Relaxed structures from a DFT study of Si on Se's site in InSe (R3m)

They can include metastable forms and reference structures, such as a clean host or a free molecule. Learned potentials proposed many of the starting structures, and made any amorphous part.

A periodic cell (In24Se23Si, charge -1, net moment 1 μB), relaxed in HSE06:
48
Lattice="-8.0384 2.3205 -8.4174 -2.0096 -8.1217 -8.4174 -10.048 1.1602 8.4174" pbc="T T T"
In -10.055 -5.808 -14.137
Se -10.021 -3.506 -12.871
Se -6.068 -5.787 -9.663
Se -8.054 -2.359 -9.666
Se -12.042 -2.347 -9.696
Se -10.046 -5.793 -9.55
In -16.076 -4.64 -8.514
In -10.056 -1.161 -8.437
In -12.081 -4.626 -8.301
In -8.031 -4.633 -8.263
In -3.994 -4.654 -5.702
In -16.084 -4.64 -5.733
In -10.05 -1.164 -5.65
In -14.057 -1.15 -5.725
In -6.016 -1.138 -5.709
In -11.995 -4.674 -5.489
In -8.099 -4.665 -5.446
Se -16.061 -2.327 -4.476
Se -6.031 1.185 -4.46
Se -14.158 -5.813 -4.413
Se -5.93 -5.806 -4.389
Se -12.086 -2.251 -4.4
Se -4.028 -2.333 -4.448
Se -7.99 -2.222 -4.394
Se -14.013 1.104 -4.394
Se -10.025 1.173 -4.43
Si -10.056 -5.811 -4.291
Se -12.059 -4.653 -1.357
Se -8.037 -4.642 -1.364
Se -16.079 2.321 -1.358
Se -14.062 -1.157 -1.305
Se -2.033 -1.167 -1.305
Se -10.015 -1.14 -1.268
Se -6.053 -1.134 -1.267
Se -12.024 2.323 -1.278
In -14.064 -3.486 -0.065
In -10.048 -3.492 -0.094
In -6.026 -3.482 -0.083
In -16.085 0.002 -0.07
In -12.051 -0.004 -0.035
In -4.029 0.001 -0.017
In -8.037 -0.011 0.125
In -10.044 -3.512 2.686
In -12.052 0.001 2.75
In -4.023 0.011 2.769
In -8.043 0.064 2.941
Se -10.104 -1.256 3.997
In -10.052 1.152 8.329

A periodic cell (In24Se23Si, charge -2), relaxed in HSE06:
48
Lattice="-8.0384 2.3205 -8.4174 -2.0096 -8.1217 -8.4174 -10.048 1.1602 8.4174" pbc="T T T"
In -10.044 -5.8 -14.143
Se -10.015 -3.492 -12.889
Se -6.063 -5.783 -9.677
Se -8.054 -2.356 -9.704
Se -12.04 -2.345 -9.695
Se -10.045 -5.8 -9.586
In -16.07 -4.648 -8.528
In -6.055 -1.19 -8.456
In -10.044 -1.173 -8.447
In -12.075 -4.643 -8.291
In -8.038 -4.626 -8.264
In -16.06 -4.647 -5.747
In -4.028 -4.647 -5.68
In -10.043 -1.169 -5.659
In -6.04 -1.192 -5.682
In -14.041 -1.121 -5.719
In -11.841 -4.761 -5.479
In -8.266 -4.752 -5.449
Se -14.122 -5.808 -4.45
Se -16.06 -2.323 -4.501
Se -10.021 1.18 -4.452
Se -6.021 1.172 -4.486
Se -5.98 -5.8 -4.411
Se -12.076 -2.277 -4.442
Se -8.021 -2.262 -4.39
Se -4.007 -2.324 -4.434
Se -14.028 1.134 -4.405
Si -10.06 -5.814 -3.951
Se -8.018 -4.638 -1.355
Se -12.082 -4.635 -1.339
Se -14.082 -1.169 -1.3
Se -2.031 -1.166 -1.299
Se -10.026 -1.136 -1.29
Se -6.037 -1.142 -1.296
Se -16.086 2.284 -1.326
Se -12.028 2.319 -1.306
In -10.045 -3.482 -0.111
In -6.017 -3.474 -0.073
In -12.059 -0.002 -0.057
In -14.08 -3.487 -0.039
In -4.039 0.008 -0.028
In -8.026 -0.017 0.127
In -10.036 -3.478 2.671
In -12.045 0.006 2.728
In -4.033 0.017 2.761
In -8.023 0.248 2.939
Se -10.073 -1.214 3.954
In -10.05 1.159 8.324

A periodic cell (In24Se23Si), relaxed in DD-RSH-CAM:
48
Lattice="-8.0384 2.3205 -8.4174 -2.0096 -8.1217 -8.4174 -10.048 1.1602 8.4174" pbc="T T T"
In -10.061 -5.816 -14.101
Se -10.029 -3.514 -12.833
Se -6.07 -5.783 -9.664
Se -8.045 -2.352 -9.653
Se -12.042 -2.344 -9.711
Se -10.05 -5.793 -9.558
In -16.082 -4.636 -8.505
In -10.062 -1.153 -8.44
In -12.085 -4.616 -8.34
In -8.035 -4.637 -8.296
In -3.968 -4.651 -5.696
In -16.103 -4.632 -5.702
In -14.059 -1.173 -5.714
In -5.997 -1.099 -5.71
In -10.06 -1.163 -5.633
In -12.109 -4.615 -5.493
In -7.979 -4.608 -5.439
Si -10.053 -5.814 -4.585
Se -14.177 -5.816 -4.375
Se -5.899 -5.815 -4.364
Se -16.057 -2.325 -4.439
Se -4.036 -2.332 -4.437
Se -12.088 -2.246 -4.352
Se -7.972 -2.201 -4.389
Se -14.006 1.079 -4.37
Se -10.033 1.163 -4.394
Se -6.034 1.189 -4.416
Se -12.035 -4.67 -1.379
Se -8.058 -4.65 -1.375
Se -16.085 2.371 -1.39
Se -14.056 -1.151 -1.311
Se -2.031 -1.167 -1.316
Se -10.019 -1.144 -1.266
Se -6.056 -1.13 -1.265
Se -12.027 2.328 -1.276
In -14.043 -3.489 -0.087
In -10.053 -3.499 -0.084
In -6.034 -3.489 -0.098
In -16.071 0.044 -0.098
In -12.053 0 -0.03
In -4.02 0 -0.021
In -8.044 -0.01 0.089
In -10.05 -3.542 2.715
In -12.051 -0.004 2.777
In -4.018 -0.001 2.784
In -8.05 -0.072 2.946
Se -10.115 -1.284 4.04
In -10.061 1.153 8.341

A periodic cell (In24Se23Si, charge -1, net moment 1 μB), relaxed in DD-RSH-CAM:
48
Lattice="-8.0384 2.3205 -8.4174 -2.0096 -8.1217 -8.4174 -10.048 1.1602 8.4174" pbc="T T T"
In -10.055 -5.808 -14.127
Se -10.021 -3.506 -12.86
Se -6.068 -5.788 -9.674
Se -8.054 -2.358 -9.677
Se -12.041 -2.346 -9.707
Se -10.046 -5.793 -9.558
In -16.075 -4.64 -8.523
In -10.056 -1.16 -8.446
In -12.083 -4.625 -8.312
In -8.029 -4.632 -8.274
In -3.993 -4.654 -5.693
In -16.084 -4.64 -5.724
In -14.057 -1.15 -5.716
In -6.015 -1.138 -5.7
In -10.05 -1.165 -5.641
In -11.997 -4.673 -5.481
In -8.096 -4.663 -5.437
Se -16.061 -2.328 -4.466
Se -6.031 1.184 -4.45
Se -14.159 -5.813 -4.403
Se -5.929 -5.806 -4.379
Se -12.087 -2.251 -4.39
Se -4.027 -2.334 -4.438
Se -7.99 -2.221 -4.384
Se -14.012 1.102 -4.384
Se -10.025 1.172 -4.42
Si -10.056 -5.812 -4.271
Se -12.059 -4.652 -1.366
Se -8.038 -4.642 -1.373
Se -16.08 2.322 -1.368
Se -14.063 -1.157 -1.314
Se -2.033 -1.167 -1.315
Se -10.016 -1.139 -1.279
Se -6.052 -1.134 -1.279
Se -12.025 2.322 -1.289
In -14.064 -3.486 -0.075
In -10.049 -3.491 -0.103
In -6.025 -3.482 -0.092
In -16.086 0.002 -0.079
In -12.051 -0.003 -0.044
In -4.029 0.001 -0.026
In -8.037 -0.013 0.114
In -10.043 -3.513 2.695
In -12.052 0.001 2.76
In -4.023 0.011 2.778
In -8.042 0.061 2.95
Se -10.104 -1.258 4.008
In -10.052 1.152 8.32

A periodic cell (In24Se23Si, charge -2), relaxed in DD-RSH-CAM:
48
Lattice="-8.0384 2.3205 -8.4174 -2.0096 -8.1217 -8.4174 -10.048 1.1602 8.4174" pbc="T T T"
In -10.044 -5.8 -14.134
Se -10.015 -3.492 -12.879
Se -6.063 -5.784 -9.688
Se -8.054 -2.355 -9.716
Se -12.04 -2.345 -9.706
Se -10.045 -5.8 -9.595
In -16.069 -4.649 -8.536
In -10.043 -1.173 -8.456
In -6.056 -1.192 -8.465
In -12.076 -4.642 -8.302
In -8.037 -4.624 -8.275
In -16.06 -4.647 -5.738
In -4.027 -4.646 -5.671
In -6.038 -1.193 -5.672
In -14.043 -1.121 -5.711
In -10.043 -1.17 -5.65
In -11.842 -4.761 -5.471
In -8.264 -4.751 -5.441
Se -16.06 -2.324 -4.491
Se -6.021 1.171 -4.476
Se -14.122 -5.808 -4.44
Se -5.98 -5.8 -4.402
Se -12.078 -2.278 -4.434
Se -8.021 -2.262 -4.38
Se -4.006 -2.324 -4.423
Se -14.028 1.133 -4.395
Se -10.021 1.179 -4.442
Si -10.059 -5.815 -3.935
Se -8.017 -4.638 -1.362
Se -12.083 -4.634 -1.347
Se -14.082 -1.168 -1.31
Se -2.031 -1.166 -1.309
Se -10.027 -1.135 -1.302
Se -6.037 -1.142 -1.307
Se -16.086 2.284 -1.334
Se -12.028 2.319 -1.318
In -10.045 -3.481 -0.119
In -6.015 -3.474 -0.082
In -12.059 -0.001 -0.066
In -14.082 -3.486 -0.047
In -4.039 0.008 -0.037
In -8.026 -0.018 0.116
In -10.035 -3.479 2.68
In -12.045 0.006 2.737
In -4.034 0.017 2.771
In -8.023 0.246 2.947
Se -10.073 -1.215 3.964
In -10.051 1.16 8.316
